Relaxed structures: SnPbSTe

Films of SnPbSTe with (010) faces were cut to different thicknesses. Each has the bulk's composition, and bare surfaces. Indices refer to the conventional cell of the ordered crystal (Cm). On the hexagonal axes of the simpler crystal in which Pb and Sn aren't told apart, (010) is of the type {11-20}. The in-plane lattice was held at the bulk's, and all atoms relaxed.

SnPbSTe (Cm), relaxed in PBE (GPAW):
{"group": "Cm", "cell": {"a": 7.686, "b": 4.368, "c": 7.58, "beta": 109.76}, "sites": [["Pb", "2a", 0.4847, 0.5, 0.9686], ["S", "2a", 0.2169, 0, 0.7371], ["Sn", "2a", 0.0065, 0.5, 0.5202], ["Te", "2a", 0.2289, 0.5, 0.2532]]}

The (010) surface of SnPbSTe (Cm), 4.4 Å film, relaxed in PBE (GPAW):
8
Lattice="7.5823 -0.0033 0 -2.5974 7.2287 0 0 0 15.1889" pbc="T T F"
Te 3.633 5.525 6.531
Sn 3.716 0.117 6.595
Pb -1.109 3.625 6.622
S 1.233 2.026 7.01
S -0.066 5.64 8.179
Pb 0.19 0.011 8.567
Sn 2.418 3.732 8.593
Te 4.931 1.91 8.658

The (010) surface of SnPbSTe (Cm), 6.6 Å film, relaxed in PBE (GPAW):
12
Lattice="7.5823 -0.0033 0 -2.5974 7.2287 0 0 0 17.3778" pbc="T T F"
Te 3.533 5.625 6.388
Pb -0.928 3.658 6.591
Sn 1.214 7.085 6.663
S 1.109 2.145 6.808
Pb 0.082 0.159 8.689
Te 4.96 1.936 8.689
Sn 2.345 3.699 8.689
S -0.019 5.518 8.689
S 1.109 2.145 10.57
Sn 1.214 7.085 10.715
Pb -0.928 3.658 10.787
Te 3.533 5.625 10.99

The (010) surface of SnPbSTe (Cm), 8.8 Å film, relaxed in PBE (GPAW):
16
Lattice="7.5823 -0.0033 0 -2.5974 7.2287 0 0 0 19.5668" pbc="T T F"
Pb -1.002 3.672 6.448
Te 3.617 5.533 6.368
Sn 3.695 0.009 6.537
S 1.23 2.037 6.763
S -0.069 5.593 8.224
Pb 0.129 0.047 8.416
Te 4.967 1.973 8.443
Sn 2.379 3.723 8.416
Te 3.668 5.587 11.124
Sn 3.678 0.109 11.151
Pb -1.169 3.662 11.151
S 1.229 1.979 11.343
S -0.069 5.652 12.804
Sn 2.396 3.623 13.03
Pb 0.297 0.057 13.119
Te 4.916 1.919 13.199
